Crystal record: VZn2Ga (P4/mmm)

The starting structure is a calculated one from the Alexandria database (agm001230509).

Structure relaxed by r2SCAN in our DFT code. Relaxed separately: the hybrid HSE06 (our DFT code).

Computing times, on virtual CPUs of a shared AMD EPYC server
Method | k-points | One run
r2SCAN (our DFT code) | 11×11×10 | 30 s on 1 CPU
SCAN (GPAW) | 11×11×10 | not given
HSE06 (our DFT code) | 9×9×8 | 23 s on 4 CPUs
HSE12s+SOC (our DFT code) | 9×9×8 | 1.9 min on 12 CPUs
RPA@r2SCAN (VASP) | n/a | not given
PBEsol+DMFT (w2dynamics) | 16×16×16 | not given
One run is the wall time to compute the 4-atom cell from scratch, at fixed geometry with those k-points, plus any analysis of its bands, orbitals and charges, which differs between methods. The RPA's time for a cell covers about twenty starts of its program, on the primitive cell and several k-meshes, which count as one run. DMFT's k-points and times are for primitive cells, which can have fewer atoms, and one run covers its bands and all the iterations of its loop.

The plasma energy is the unscreened one, from the bands' slopes on the Fermi surface, which was sampled on a fine grid of its own, and not on the k-mesh. It is not the plasmon's energy, which is shifted by transitions between bands. Among metals that have been measured, Drude fits to optical data mostly come within 10% of such values for simple and noble metals. They are up to about 40% lower for transition metals and their compounds, and lower still for strongly correlated ones. The mean over directions is a root mean square. The resistivity is only the part that phonons cause in a perfect, ordered crystal, by the Boltzmann equation with harmonic phonons and no thermal expansion. In tests, half of 74 compounds measured 1.1 to 2 times r2SCAN's value, or 1.2 to 2.1 times PBEsol's, in part from their defects. A quarter measured more, carbides often several times as much, and a few about a third less than was computed. The mean over directions is the inverse of the mean conductivity, and is near a polycrystal's value. HSE06 tends to make a metal's bands too wide and its moments too large, so a GGA is often nearer to measurement.

The crystal is tetragonal (P4/mmm). Its primitive cell in extended XYZ format, in Å:
4
Lattice="3.7547 0 0 0 3.7547 0 0 0 3.8834" pbc="T T T"
V 0 0 0
Zn 0 1.877 1.942
Zn 1.877 0 1.942
Ga 1.877 1.877 0

Formation energy (eV/atom): r2SCAN gives −0.172, HSE06 gives −0.167
Volume per atom (Å³): r2SCAN gives 13.69, HSE06 gives 13.90
Resistivity from phonons at 300 K (mean over directions), in μΩ cm: r2SCAN gives 8.57
Drude plasma energy (mean over directions), in eV: r2SCAN gives 4.16

It has no band gap in r2SCAN, and the states at the Fermi level are mainly V d. It has none in HSE06 or HSE12s+SOC either. VdW-DF2 in the program VASP disagrees on the formation energy, giving 0.021 eV/atom. Dynamical mean-field theory (PBEsol+DMFT in w2dynamics; U = 4.9 eV and J = 0.64 eV on V d) describes the paramagnet at 600 K. Such results depend on U and J. The paramagnet is a Fermi liquid. It has a mass enhancement of 1.4 and no large unscreened d moment.

At 0 K, r2SCAN finds no imaginary vibration in a supercell of 192 atoms. The RPA's numerical error is about 5 meV per atom in a crystal with a clear gap and 15 in one without, or at times three times that, so it doesn't resolve smaller differences. In RPA@r2SCAN (VASP), at the r2SCAN geometry, this crystal's formation energy from the elements is −0.177 eV/atom.